Relaxed structures: TiIr3O8

A uniaxial stress strained TiIr3O8 along [010]. Positive strain is tensile. Indices refer to the conventional cell of the ordered crystal (C2/m). On the tetragonal axes of the simpler crystal in which Ti and Ir aren't told apart, [010] is of the type <001>. The atoms and the rest of the lattice relaxed, so that the only stress is the imposed one.

TiIr3O8 (C2/m), +1.2% uniaxial strain along [010], relaxed in PBEsol (Quantum ESPRESSO):
{"group": "C2/m", "cell": {"a": 8.998, "b": 6.263, "c": 4.51, "beta": 90.3}, "sites": [["Ir", "2a", 0, 0, 0], ["Ir", "4f", 0.25, 0.25, 0.5], ["O", "4i", 0.1526, 0, 0.3096], ["O", "4i", 0.1541, 0.5, 0.3079], ["O", "8j", 0.097, 0.255, 0.8078], ["Ti", "2b", 0, 0.5, 0]]}

TiIr3O8 (C2/m), +2.4% uniaxial strain along [010], relaxed in PBEsol (Quantum ESPRESSO):
{"group": "C2/m", "cell": {"a": 8.961, "b": 6.337, "c": 4.489, "beta": 90.27}, "sites": [["Ir", "2a", 0, 0, 0], ["Ir", "4f", 0.25, 0.25, 0.5], ["O", "4i", 0.1534, 0, 0.3104], ["O", "4i", 0.1544, 0.5, 0.3092], ["O", "8j", 0.0963, 0.2542, 0.8091], ["Ti", "2b", 0, 0.5, 0]]}

TiIr3O8 (C2/m), +3.6% uniaxial strain along [010], relaxed in PBEsol (Quantum ESPRESSO):
{"group": "C2/m", "cell": {"a": 8.925, "b": 6.411, "c": 4.469, "beta": 90.25}, "sites": [["Ir", "2a", 0, 0, 0], ["Ir", "4f", 0.25, 0.25, 0.5], ["O", "4i", 0.1542, 0, 0.311], ["O", "4i", 0.1545, 0.5, 0.3105], ["O", "8j", 0.0957, 0.2534, 0.8104], ["Ti", "2b", 0, 0.5, 0]]}

TiIr3O8 (C2/m), +3.6% uniaxial strain along [010], other dimensions held, relaxed in PBEsol (Quantum ESPRESSO):
{"group": "C2/m", "cell": {"a": 9.039, "b": 6.411, "c": 4.532, "beta": 90.31}, "sites": [["Ir", "2a", 0, 0, 0], ["Ir", "4f", 0.25, 0.25, 0.5], ["O", "4i", 0.1537, 0, 0.3102], ["O", "4i", 0.1548, 0.5, 0.3105], ["O", "8j", 0.0962, 0.2539, 0.8093], ["Ti", "2b", 0, 0.5, 0]]}
